Crystal record: K2Be2AsBi (P-6m2)

K2Be2AsBi was derived from Na2Be2AsSb (P-6m2; itself made from NaBeSb by substitution) by replacing Na by K, then replacing Sb by Bi.

Structure relaxed by PBEsol in the program VASP. Also run on that structure: G0W0@PBE (ABINIT). Relaxed separately: the machine-learned potential PET-OMAD-S and SCAN (GPAW).

Computing times, on virtual CPUs of a shared server
Method | k-points | One run
PBEsol (VASP) | 7×7×3 | not given
SCAN (GPAW) | 7×7×3 | 3 min on 2 CPUs
HSE06@PBE (GPAW) | 4×4×2 | 61 s on 2 CPUs
G0W0@PBE (ABINIT) | 3×3×1 | not given
PET-OMAD-S | n/a | under 1 s on 1 CPU
One run is the wall time to compute the 6-atom cell from scratch, at fixed geometry with those k-points, plus any analysis of its bands, orbitals and charges, which differs between methods.

The G0W0@PBE gap is rough, as its k-mesh is coarse. Spin-orbit coupling is left out of the properties listed below, though the crystal holds Bi.

The crystal is hexagonal, P-6m2 (No. 187), with a = 4.103 Å, c = 10.545 Å. Its sites are Be 1d (1/3, 2/3, 1/2), 1e (2/3, 1/3, 0); K 2g (0, 0, 0.2403); As 1c (1/3, 2/3, 0); Bi 1f (2/3, 1/3, 1/2).

Property | PBEsol | G0W0@PBE | PET-OMAD-S | SCAN
Band gap (eV) | 0.21 | 0.66 | n/a | 0.49
Formation energy (eV/atom) | −0.166 | n/a | −0.182 | n/a
Volume per atom (Å³) | 25.63 | n/a | 25.50 | 25.89
Bulk modulus (GPa) | 34 | n/a | 33 | n/a
Shear modulus (GPa) | 25 | n/a | 24 | n/a
Highest TO phonon at Γ (cm⁻¹) | 559 | n/a | 549 | n/a

The PBEsol gap is so narrow that the bands may be crossed or inverted.

At 0 K, PBEsol finds no imaginary vibration at the zone centre.